Relaxed structures: Cu2CdSiSe2Te2

In Cu2CdSiSe2Te2, every Cu atom was replaced by Li or Au. Each began in the structure of Cu2CdSiSe2Te2, and the atoms and the lattice relaxed within its symmetry.

Cu2CdSiSe2Te2 (Fmm2), relaxed in PBEsol0 (our DFT code):
{"group": "Fmm2", "cell": {"a": 8.272, "b": 8.387, "c": 11.281}, "sites": [["Cd", "4a", 0, 0, 0.2283], ["Cu", "8b", 0.25, 0.25, 0.0002], ["Se", "8d", 0.2216, 0, 0.6059], ["Si", "4a", 0, 0, 0.7297], ["Te", "8c", 0, 0.2303, 0.8696]]}

Cu2CdSiSe2Te2 (Fmm2), relaxed in BLYP (SIESTA):
{"group": "Fmm2", "cell": {"a": 8.715, "b": 8.8, "c": 11.868}, "sites": [["Cd", "4a", 0, 0, 0.2302], ["Cu", "8b", 0.25, 0.25, 0.4983], ["Se", "8d", 0.2223, 0, 0.6067], ["Si", "4a", 0, 0, 0.7296], ["Te", "8c", 0, 0.2305, 0.8698]]}

Li2CdSiSe2Te2 (Fmm2), relaxed in r2SCAN (our DFT code):
{"group": "Fmm2", "cell": {"a": 8.336, "b": 8.655, "c": 12.022}, "sites": [["Cd", "4a", 0, 0, 0.232], ["Li", "8b", 0.25, 0.25, 0.0042], ["Se", "8d", 0.2192, 0, 0.6119], ["Si", "4a", 0, 0, 0.7279], ["Te", "8c", 0, 0.2258, 0.8587]]}

Li2CdSiSe2Te2 (Fmm2), relaxed in LDA (our DFT code):
{"group": "Fmm2", "cell": {"a": 8.135, "b": 8.501, "c": 11.698}, "sites": [["Cd", "4a", 0, 0, 0.2305], ["Li", "8b", 0.25, 0.25, 0.0052], ["Se", "8d", 0.222, 0, 0.6086], ["Si", "4a", 0, 0, 0.7289], ["Te", "8c", 0, 0.2287, 0.8613]]}

Li2CdSiSe2Te2 (Fmm2), relaxed in BLYP (SIESTA):
{"group": "Fmm2", "cell": {"a": 8.642, "b": 8.908, "c": 12.309}, "sites": [["Cd", "4a", 0, 0, 0.2327], ["Li", "8b", 0.25, 0.25, 0.0037], ["Se", "8d", 0.2189, 0, 0.6105], ["Si", "4a", 0, 0, 0.728], ["Te", "8c", 0, 0.226, 0.8601]]}

Au2CdSiSe2Te2 (Fmm2), unstable to distortion according to a learned potential, relaxed in r2SCAN (our DFT code):
{"group": "Fmm2", "cell": {"a": 8.637, "b": 8.734, "c": 11.911}, "sites": [["Au", "8b", 0.25, 0.25, 0.4973], ["Cd", "4a", 0, 0, 0.2298], ["Se", "8d", 0.2202, 0, 0.6172], ["Si", "4a", 0, 0, 0.7296], ["Te", "8c", 0, 0.2292, 0.8605]]}

Au2CdSiSe2Te2 (Fmm2), unstable to distortion according to a learned potential, relaxed in LDA (our DFT code):
{"group": "Fmm2", "cell": {"a": 8.473, "b": 8.596, "c": 11.692}, "sites": [["Au", "8b", 0.25, 0.25, 0.4993], ["Cd", "4a", 0, 0, 0.2299], ["Se", "8d", 0.2245, 0, 0.6146], ["Si", "4a", 0, 0, 0.7291], ["Te", "8c", 0, 0.2314, 0.8612]]}

Au2CdSiSe2Te2 (Fmm2), unstable to distortion according to a learned potential, relaxed in PBEsol0 (our DFT code):
{"group": "Fmm2", "cell": {"a": 8.513, "b": 8.629, "c": 11.766}, "sites": [["Au", "8b", 0.25, 0.25, 0.4989], ["Cd", "4a", 0, 0, 0.231], ["Se", "8d", 0.2215, 0, 0.6165], ["Si", "4a", 0, 0, 0.7289], ["Te", "8c", 0, 0.2289, 0.8594]]}

Au2CdSiSe2Te2 (Fmm2), unstable to distortion according to a learned potential, relaxed in BLYP (SIESTA):
{"group": "Fmm2", "cell": {"a": 8.932, "b": 9.085, "c": 12.649}, "sites": [["Au", "8b", 0.25, 0.25, 0.4969], ["Cd", "4a", 0, 0, 0.2324], ["Se", "8d", 0.2211, 0, 0.6187], ["Si", "4a", 0, 0, 0.7294], ["Te", "8c", 0, 0.2286, 0.8582]]}
